Relaxed structures: LuBa2Cu3O6

One point defect at a time was put into LuBa2Cu3O6: O vacancy (5-fold site); Cu vacancy (4-fold site); Lu interstitial. The perfect cell has 48 atoms. Its lattice was held, and the atoms relaxed.

LuBa2Cu3O6 (P4/mmm), relaxed in r2SCAN:
{"group": "P4/mmm", "cell": {"a": 3.823, "c": 11.929}, "sites": [["Ba", "2h", 0.5, 0.5, 0.1961], ["Cu", "1a", 0, 0, 0], ["Cu", "2g", 0, 0, 0.3702], ["Lu", "1d", 0.5, 0.5, 0.5], ["O", "2g", 0, 0, 0.1504], ["O", "4i", 0, 0.5, 0.3832]]}

LuBa2Cu3O6 (P4/mmm), relaxed in PBEsol:
{"group": "P4/mmm", "cell": {"a": 3.805, "c": 11.801}, "sites": [["Ba", "2h", 0.5, 0.5, 0.1969], ["Cu", "1a", 0, 0, 0], ["Cu", "2g", 0, 0, 0.369], ["Lu", "1d", 0.5, 0.5, 0.5], ["O", "2g", 0, 0, 0.1514], ["O", "4i", 0, 0.5, 0.3821]]}

A neutral O vacancy (5-fold site) in LuBa2Cu3O6 (P4/mmm), 48-atom cell, relaxed in r2SCAN:
{"group": "I4mm", "cell": {"a": 7.646, "c": 23.857}, "sites": [["Ba", "8c", 0.2436, 0.2436, 0.5999], ["Ba", "8c", 0.2495, 0.2495, 0.4013], ["Cu", "2a", 0, 0, 0.0019], ["Cu", "2a", 0, 0, 0.1864], ["Cu", "2a", 0, 0, 0.313], ["Cu", "2a", 0, 0, 0.5004], ["Cu", "2a", 0, 0, 0.688], ["Cu", "2a", 0, 0, 0.8143], ["Cu", "4b", 0, 0.5, 0.0009], ["Cu", "4b", 0, 0.5, 0.1854], ["Cu", "4b", 0, 0.5, 0.3133], ["Lu", "8c", 0.2498, 0.2498, 0.7501], ["O", "2a", 0, 0, 0.4256], ["O", "2a", 0, 0, 0.5762], ["O", "2a", 0, 0, 0.9261], ["O", "4b", 0, 0.5, 0.0763], ["O", "4b", 0, 0.5, 0.4257], ["O", "8d", 0, 0.2491, 0.1894], ["O", "8d", 0, 0.2501, 0.6911], ["O", "8d", 0, 0.2501, 0.8082], ["O", "8d", 0, 0.2501, 0.3073]]}

A neutral O vacancy (5-fold site) in LuBa2Cu3O6 (P4/mmm), 48-atom cell, relaxed in PBEsol:
{"group": "I4mm", "cell": {"a": 7.61, "c": 23.602}, "sites": [["Ba", "8c", 0.2433, 0.2433, 0.6], ["Ba", "8c", 0.2495, 0.2495, 0.4012], ["Cu", "2a", 0, 0, 0.0026], ["Cu", "2a", 0, 0, 0.1859], ["Cu", "2a", 0, 0, 0.3136], ["Cu", "2a", 0, 0, 0.5005], ["Cu", "2a", 0, 0, 0.6877], ["Cu", "2a", 0, 0, 0.815], ["Cu", "4b", 0, 0.5, 0.0008], ["Cu", "4b", 0, 0.5, 0.1848], ["Cu", "4b", 0, 0.5, 0.3141], ["Lu", "8c", 0.2499, 0.2499, 0.7501], ["O", "2a", 0, 0, 0.425], ["O", "2a", 0, 0, 0.5768], ["O", "2a", 0, 0, 0.9263], ["O", "4b", 0, 0.5, 0.0768], ["O", "4b", 0, 0.5, 0.425], ["O", "8d", 0, 0.249, 0.1886], ["O", "8d", 0, 0.25, 0.8088], ["O", "8d", 0, 0.2501, 0.6905], ["O", "8d", 0, 0.2501, 0.3077]]}

A neutral Cu vacancy (4-fold site) in LuBa2Cu3O6 (P4/mmm), 48-atom cell, relaxed in r2SCAN:
{"group": "I4mm", "cell": {"a": 7.646, "c": 23.857}, "sites": [["Ba", "8c", 0.2434, 0.2434, 0.1004], ["Ba", "8c", 0.2498, 0.2498, 0.901], ["Cu", "2a", 0, 0, 0.3168], ["Cu", "2a", 0, 0, 0.5033], ["Cu", "2a", 0, 0, 0.6822], ["Cu", "2a", 0, 0, 0.8132], ["Cu", "2a", 0, 0, 0.9957], ["Cu", "4b", 0, 0.5, 0.1887], ["Cu", "4b", 0, 0.5, 0.3153], ["Cu", "4b", 0, 0.5, 0.4992], ["Lu", "8c", 0.2426, 0.2426, 0.2479], ["O", "2a", 0, 0, 0.0696], ["O", "2a", 0, 0, 0.4281], ["O", "2a", 0, 0, 0.5784], ["O", "2a", 0, 0, 0.9209], ["O", "4b", 0, 0.5, 0.0738], ["O", "4b", 0, 0.5, 0.4242], ["O", "8d", 0, 0.2485, 0.3099], ["O", "8d", 0, 0.2499, 0.8079], ["O", "8d", 0, 0.2521, 0.6911], ["O", "8d", 0, 0.2627, 0.193]]}

A neutral Cu vacancy (4-fold site) in LuBa2Cu3O6 (P4/mmm), 48-atom cell, relaxed in PBEsol:
{"group": "I4mm", "cell": {"a": 7.61, "c": 23.602}, "sites": [["Ba", "8c", 0.2433, 0.2433, 0.1008], ["Ba", "8c", 0.2496, 0.2496, 0.9004], ["Cu", "2a", 0, 0, 0.3182], ["Cu", "2a", 0, 0, 0.503], ["Cu", "2a", 0, 0, 0.6814], ["Cu", "2a", 0, 0, 0.8137], ["Cu", "2a", 0, 0, 0.9961], ["Cu", "4b", 0, 0.5, 0.1884], ["Cu", "4b", 0, 0.5, 0.316], ["Cu", "4b", 0, 0.5, 0.4991], ["Lu", "8c", 0.2425, 0.2425, 0.248], ["O", "2a", 0, 0, 0.0706], ["O", "2a", 0, 0, 0.4273], ["O", "2a", 0, 0, 0.5786], ["O", "2a", 0, 0, 0.9209], ["O", "4b", 0, 0.5, 0.0742], ["O", "4b", 0, 0.5, 0.4236], ["O", "8d", 0, 0.2486, 0.3104], ["O", "8d", 0, 0.2499, 0.8084], ["O", "8d", 0, 0.2512, 0.6907], ["O", "8d", 0, 0.2609, 0.1922]]}

A neutral Lu interstitial in LuBa2Cu3O6 (P4/mmm), 48-atom cell, relaxed in r2SCAN:
{"group": "Imm2", "cell": {"a": 7.646, "b": 23.857, "c": 7.646}, "sites": [["Ba", "4d", 0, 0.1032, 0.0019], ["Ba", "4d", 0, 0.1152, 0.4759], ["Ba", "4d", 0, 0.4018, 0.0015], ["Ba", "4d", 0, 0.402, 0.5138], ["Cu", "4c", 0.1512, 0.5, 0.2657], ["Cu", "4c", 0.2327, 0, 0.2683], ["Cu", "8e", 0.2496, 0.3096, 0.7457], ["Cu", "8e", 0.2496, 0.1881, 0.7457], ["Lu", "2a", 0, 0, 0.6601], ["Lu", "4d", 0, 0.2516, 0.9929], ["Lu", "4d", 0, 0.2569, 0.4957], ["O", "4d", 0, 0.1964, 0.7452], ["O", "4d", 0, 0.1998, 0.245], ["O", "4d", 0, 0.3126, 0.7475], ["O", "4d", 0, 0.3172, 0.2478], ["O", "8e", 0.1886, 0.0628, 0.735], ["O", "8e", 0.2484, 0.0749, 0.2569], ["O", "8e", 0.2493, 0.3124, 0.4955], ["O", "8e", 0.2494, 0.3045, 0.9965]]}

A neutral Lu interstitial in LuBa2Cu3O6 (P4/mmm), 48-atom cell, relaxed in PBEsol:
{"group": "Imm2", "cell": {"a": 7.61, "b": 23.602, "c": 7.61}, "sites": [["Ba", "4d", 0, 0.0976, 0.5145], ["Ba", "4d", 0, 0.0983, 0.0006], ["Ba", "4d", 0, 0.3845, 0.4757], ["Ba", "4d", 0, 0.3969, 0.0022], ["Cu", "4c", 0.153, 0, 0.2633], ["Cu", "4c", 0.2303, 0.5, 0.2709], ["Cu", "8e", 0.2496, 0.1903, 0.7456], ["Cu", "8e", 0.2498, 0.3121, 0.7456], ["Lu", "2b", 0, 0.5, 0.658], ["Lu", "4d", 0, 0.2426, 0.4954], ["Lu", "4d", 0, 0.2485, 0.9923], ["O", "4d", 0, 0.1815, 0.2484], ["O", "4d", 0, 0.1863, 0.7475], ["O", "4d", 0, 0.3002, 0.245], ["O", "4d", 0, 0.3038, 0.7449], ["O", "8e", 0.1888, 0.4366, 0.7355], ["O", "8e", 0.2482, 0.4245, 0.2577], ["O", "8e", 0.2492, 0.1864, 0.4954], ["O", "8e", 0.2494, 0.1954, 0.9964]]}
